Relaxed structures: TaNbCN

Films of TaNbCN with (11-20) faces were cut to different thicknesses. Each has the bulk's composition, and bare surfaces. The in-plane lattice was held at the bulk's, and all atoms relaxed.

The (11-20) surface of TaNbCN (R-3m), 4.7 Å film, relaxed in PBEsol (VASP):
24
Lattice="10.385 -0.0007 0 -0.9419 5.3356 0 0 0 16.1279" pbc="T T F"
C 2.381 1.355 6.473
C 7.062 3.98 6.473
N 5.193 0 6.551
N -0.471 2.668 6.552
Nb 8.99 0.7 6.685
Ta 6.102 1.986 6.671
Ta 3.341 3.349 6.671
Nb 0.453 4.635 6.685
N 0 0 8.064
Ta 3.733 0.665 8.064
C 7.531 1.343 8.064
Nb 0.975 1.98 8.064
N 4.722 2.667 8.064
Nb 8.468 3.354 8.064
C 1.913 3.991 8.064
Ta 5.71 4.67 8.064
Nb 8.99 0.7 9.443
Nb 0.453 4.635 9.443
Ta 6.102 1.986 9.457
Ta 3.341 3.349 9.457
N 5.193 0 9.577
N -0.471 2.668 9.576
C 2.381 1.355 9.655
C 7.062 3.98 9.655

The (11-20) surface of TaNbCN (R-3m), 6.3 Å film, relaxed in PBEsol (VASP):
32
Lattice="10.385 -0.0007 0 -0.9419 5.3356 0 0 0 17.6918" pbc="T T F"
C 2.388 1.385 6.472
N -0.471 2.668 6.495
C 7.055 3.95 6.472
N 5.193 0 6.57
Nb 9.028 0.756 6.703
Ta 6.098 1.995 6.708
Ta 3.346 3.34 6.708
Nb 0.415 4.578 6.703
Ta 3.699 0.637 7.946
Ta 5.744 4.698 7.946
N 0 0 8.037
Nb 0.989 2.002 7.959
Nb 8.454 3.333 7.959
C 7.541 1.344 8.06
N 4.722 2.667 8.075
C 1.902 3.991 8.06
N 5.193 0 9.617
C 2.373 1.324 9.631
C 7.07 4.011 9.631
Nb 8.925 0.665 9.733
Ta 6.215 2.03 9.746
N -0.471 2.668 9.655
Ta 3.228 3.305 9.746
Nb 0.518 4.67 9.733
Ta 3.817 0.672 10.983
Nb 0.886 1.911 10.989
Nb 8.557 3.424 10.989
Ta 5.627 4.663 10.983
N 4.722 2.667 11.122
N 0 0 11.197
C 7.526 1.282 11.22
C 1.917 4.053 11.22

The (11-20) surface of TaNbCN (R-3m), 7.8 Å film, relaxed in PBEsol (VASP):
40
Lattice="10.385 -0.0007 0 -0.9419 5.3356 0 0 0 19.2557" pbc="T T F"
N 5.193 0 6.475
C 2.378 1.362 6.509
N -0.471 2.668 6.452
C 7.065 3.973 6.509
Nb 9.037 0.762 6.693
Ta 6.065 1.927 6.699
Ta 3.379 3.408 6.699
Nb 0.406 4.573 6.693
Ta 3.72 0.659 7.923
Nb 0.97 2.018 7.908
Nb 8.473 3.317 7.908
Ta 5.723 4.676 7.923
N 0 0 8.074
C 7.536 1.334 8.052
N 4.722 2.667 8.102
C 1.907 4.001 8.052
N 5.193 0 9.628
Nb 8.885 0.632 9.628
C 2.369 1.335 9.628
Ta 6.214 2.055 9.628
N -0.471 2.668 9.628
Ta 3.229 3.28 9.628
C 7.074 4 9.628
Nb 0.558 4.703 9.628
N 0 0 11.182
C 7.536 1.334 11.204
N 4.722 2.667 11.154
C 1.907 4.001 11.204
Ta 3.72 0.659 11.333
Nb 0.97 2.018 11.348
Nb 8.473 3.317 11.348
Ta 5.723 4.676 11.333
Nb 9.037 0.762 12.563
Ta 6.065 1.927 12.557
Ta 3.379 3.408 12.557
Nb 0.406 4.573 12.563
C 2.378 1.362 12.746
C 7.065 3.973 12.746
N 5.193 0 12.781
N -0.471 2.668 12.804
